Relaxed structures: SnSi5C6

In SnSi5C6, every Sn atom was replaced by Ti or Ge. Each began in the structure of SnSi5C6, and the atoms and the lattice relaxed within its symmetry.

SnSi5C6 (P3m1), relaxed in r2SCAN+D3(BJ):
{"group": "P3m1", "cell": {"a": 3.148, "c": 15.545}, "sites": [["C", "1a", 0, 0, 0.192], ["C", "1a", 0, 0, 0.5507], ["C", "1b", "1/3", "2/3", 0.3927], ["C", "1b", "1/3", "2/3", 0.8716], ["C", "1c", "2/3", "1/3", 0.033], ["C", "1c", "2/3", "1/3", 0.7113], ["Si", "1a", 0, 0, 0.6716], ["Si", "1b", "1/3", "2/3", 0.5111], ["Si", "1b", "1/3", "2/3", 0.993], ["Si", "1c", "2/3", "1/3", 0.1541], ["Si", "1c", "2/3", "1/3", 0.8322], ["Sn", "1a", 0, 0, 0.3328]]}

TiSi5C6 (P3m1), relaxed in r2SCAN+D3(BJ):
{"group": "P3m1", "cell": {"a": 3.107, "c": 15.328}, "sites": [["C", "1a", 0, 0, 0.1984], ["C", "1a", 0, 0, 0.5462], ["C", "1b", "1/3", "2/3", 0.3851], ["C", "1b", "1/3", "2/3", 0.8725], ["C", "1c", "2/3", "1/3", 0.0362], ["C", "1c", "2/3", "1/3", 0.7095], ["Si", "1a", 0, 0, 0.6697], ["Si", "1b", "1/3", "2/3", 0.5059], ["Si", "1b", "1/3", "2/3", 0.9962], ["Si", "1c", "2/3", "1/3", 0.1602], ["Si", "1c", "2/3", "1/3", 0.8329], ["Ti", "1a", 0, 0, 0.3336]]}

GeSi5C6 (P3m1), relaxed in r2SCAN:
{"group": "P3m1", "cell": {"a": 3.103, "c": 15.243}, "sites": [["C", "1a", 0, 0, 0.203], ["C", "1a", 0, 0, 0.5441], ["C", "1b", "1/3", "2/3", 0.3797], ["C", "1b", "1/3", "2/3", 0.8735], ["C", "1c", "2/3", "1/3", 0.039], ["C", "1c", "2/3", "1/3", 0.7089], ["Ge", "1a", 0, 0, 0.3333], ["Si", "1a", 0, 0, 0.668], ["Si", "1b", "1/3", "2/3", 0.5032], ["Si", "1b", "1/3", "2/3", 0.9978], ["Si", "1c", "2/3", "1/3", 0.1629], ["Si", "1c", "2/3", "1/3", 0.8328]]}

GeSi5C6 (P3m1), relaxed in r2SCAN+D3(BJ):
{"group": "P3m1", "cell": {"a": 3.093, "c": 15.194}, "sites": [["C", "1a", 0, 0, 0.203], ["C", "1a", 0, 0, 0.5441], ["C", "1b", "1/3", "2/3", 0.3797], ["C", "1b", "1/3", "2/3", 0.8735], ["C", "1c", "2/3", "1/3", 0.039], ["C", "1c", "2/3", "1/3", 0.7089], ["Ge", "1a", 0, 0, 0.3333], ["Si", "1a", 0, 0, 0.668], ["Si", "1b", "1/3", "2/3", 0.5032], ["Si", "1b", "1/3", "2/3", 0.9978], ["Si", "1c", "2/3", "1/3", 0.1629], ["Si", "1c", "2/3", "1/3", 0.8328]]}

GeSi5C6 (P3m1), held on the lattice of SnSi5C6, relaxed in r2SCAN:
{"group": "P3m1", "cell": {"a": 3.159, "c": 15.594}, "sites": [["C", "1a", 0, 0, 0.2029], ["C", "1a", 0, 0, 0.5442], ["C", "1b", "1/3", "2/3", 0.3798], ["C", "1b", "1/3", "2/3", 0.8735], ["C", "1c", "2/3", "1/3", 0.0391], ["C", "1c", "2/3", "1/3", 0.7089], ["Ge", "1a", 0, 0, 0.3336], ["Si", "1a", 0, 0, 0.6679], ["Si", "1b", "1/3", "2/3", 0.5031], ["Si", "1b", "1/3", "2/3", 0.9977], ["Si", "1c", "2/3", "1/3", 0.1629], ["Si", "1c", "2/3", "1/3", 0.8327]]}

GeSi5C6 (P3m1), held on the lattice of SnSi5C6, relaxed in r2SCAN+D3(BJ):
{"group": "P3m1", "cell": {"a": 3.148, "c": 15.545}, "sites": [["C", "1a", 0, 0, 0.203], ["C", "1a", 0, 0, 0.5442], ["C", "1b", "1/3", "2/3", 0.3798], ["C", "1b", "1/3", "2/3", 0.8735], ["C", "1c", "2/3", "1/3", 0.039], ["C", "1c", "2/3", "1/3", 0.7089], ["Ge", "1a", 0, 0, 0.3335], ["Si", "1a", 0, 0, 0.6679], ["Si", "1b", "1/3", "2/3", 0.5031], ["Si", "1b", "1/3", "2/3", 0.9977], ["Si", "1c", "2/3", "1/3", 0.1629], ["Si", "1c", "2/3", "1/3", 0.8327]]}
